Relaxed structures: LaY3O6

A uniaxial stress strained LaY3O6 along [001]. Positive strain is tensile. Indices refer to the conventional cell of the ordered crystal (Cm). The atoms and the rest of the lattice relaxed, so that the only stress is the imposed one.

LaY3O6 (Cm), -0.8% uniaxial strain along [001], relaxed in PBEsol (VASP):
{"group": "Cm", "cell": {"a": 13.329, "b": 3.694, "c": 6.443, "beta": 118.65}, "sites": [["La", "2a", 0.114, 0.5, 0.9498], ["O", "2a", 0.0031, 0, 0.0319], ["O", "2a", 0.1773, 0, 0.8304], ["O", "2a", 0.1831, 0.5, 0.3616], ["O", "2a", 0.3205, 0.5, 0.1543], ["O", "2a", 0.3367, 0, 0.6682], ["O", "2a", 0.4967, 0, 0.4767], ["Y", "2a", 0.1241, 0, 0.4544], ["Y", "2a", 0.3712, 0.5, 0.5285], ["Y", "2a", 0.3734, 0, 0.044]]}

LaY3O6 (Cm), +0.8% uniaxial strain along [001], relaxed in PBEsol (VASP):
{"group": "Cm", "cell": {"a": 13.269, "b": 3.653, "c": 6.547, "beta": 118.41}, "sites": [["La", "2a", 0.1133, 0.5, 0.9547], ["O", "2a", 0.0046, 0, 0.0425], ["O", "2a", 0.1753, 0, 0.8269], ["O", "2a", 0.1842, 0.5, 0.3614], ["O", "2a", 0.3185, 0.5, 0.1519], ["O", "2a", 0.3406, 0, 0.6726], ["O", "2a", 0.4952, 0, 0.4723], ["Y", "2a", 0.1237, 0, 0.4566], ["Y", "2a", 0.3718, 0.5, 0.5211], ["Y", "2a", 0.3728, 0, 0.0399]]}

LaY3O6 (Cm), +1.6% uniaxial strain along [001], relaxed in PBEsol (VASP):
{"group": "Cm", "cell": {"a": 13.243, "b": 3.634, "c": 6.599, "beta": 118.31}, "sites": [["La", "2a", 0.1131, 0.5, 0.9573], ["O", "2a", 0.0053, 0, 0.0477], ["O", "2a", 0.1742, 0, 0.8251], ["O", "2a", 0.1848, 0.5, 0.3616], ["O", "2a", 0.3176, 0.5, 0.1507], ["O", "2a", 0.3427, 0, 0.6749], ["O", "2a", 0.4943, 0, 0.4693], ["Y", "2a", 0.1235, 0, 0.4575], ["Y", "2a", 0.3722, 0.5, 0.5179], ["Y", "2a", 0.3724, 0, 0.038]]}

LaY3O6 (Cm), +1.6% uniaxial strain along [001], other dimensions held, relaxed in PBEsol (VASP):
{"group": "Cm", "cell": {"a": 13.347, "b": 3.673, "c": 6.599, "beta": 118.92}, "sites": [["La", "2a", 0.1134, 0.5, 0.9547], ["O", "2a", 0.0051, 0, 0.0441], ["O", "2a", 0.1747, 0, 0.8265], ["O", "2a", 0.1841, 0.5, 0.3614], ["O", "2a", 0.3185, 0.5, 0.1519], ["O", "2a", 0.3413, 0, 0.6732], ["O", "2a", 0.4949, 0, 0.4708], ["Y", "2a", 0.1239, 0, 0.4564], ["Y", "2a", 0.3713, 0.5, 0.5205], ["Y", "2a", 0.3726, 0, 0.0404]]}
